V5Fe3CoSb4 (R3m)

The starting structure is that of Ti5Fe4Sb4 (R3m), with the Fe on one of its sites replaced by Co, and Ti replaced by V.

Method
VASP relaxed the atoms and the lattice in PBE, with PBE PAW potentials (V_pv, Fe_pv, Co, Sb), a 520 eV cutoff, Gaussian smearing of 0.1 eV and 7×7×7 k-points along the computed cell's own vectors. The spins are collinear and spin–orbit coupling is left out, so no moment has an orbital part. An atom's moment is the part within a sphere round it, so the atoms' moments needn't add up to the cell's.

Computing times, on virtual CPUs of a shared Intel Xeon server
Method | k-points | Work | Runs | Total CPU time
PBE (VASP) | 7×7×7 | 1 cell of 13 atoms, relaxed | 6 | 25 h
A total includes any relaxation, mostly from another method's geometry, and further runs for band edges, spin states, other properties or references, whose cells and meshes can differ.

The PBE formation energy is against the pure elements, each relaxed by the same method, and has no fitted corrections. In a test on known compounds, such values lay typically 0.05 eV per atom from measured enthalpies, and over 0.18 in one case of ten. It doesn't show whether the crystal is stable against other compounds.

Structure
The crystal is trigonal (R3m). Its 13-atom cell in extended XYZ format, in Å:
13
Lattice="-4.1704 0 0 2.0852 -3.6116 0 2.0852 1.2039 13.5093" pbc="T T T"
V 2.085 -1.204 9.284
V 0 0 12.553
V 0 0 2.56
V 0 -2.408 5.989
V -2.085 -1.204 1.713
Fe 2.085 -1.204 6.821
Fe 0 0 10.107
Fe 0 -2.408 13.462
Co 0 -2.408 3.452
Sb 0 -2.408 0.672
Sb -2.085 -1.204 4.348
Sb 0 0 7.616
Sb 0 -2.408 10.924

Spin moments in μB, in the same order of atoms:
PBE: 0.00 −0.01 −0.01 0.00 0.01 0.00 0.00 0.01 0.00 0.00 0.00 0.00 0.00

Results
Property | Method and value
Net spin moment of the 13-atom cell | PBE gives 0.01 μB
Formation energy | PBE gives −0.114 eV/atom
Volume | PBE gives 15.65 Å³ per atom

In PBE the state given has no atom with a moment of 0.1 μB or more, and no gap or one of under 0.1 eV. Its spins started with sizes of 2.5 μB on V, 3 μB on Fe and 2.5 μB on Co. The crystal was first relaxed from a start with parallel spins, and two other patterns of signs were then tried at that geometry. Both ended with much the same moments as the first. An order that wasn't tried may lie lower. The relaxation kept the symmetry of the atoms and their starting spins. Any distortions of under 0.02 Å were then averaged out.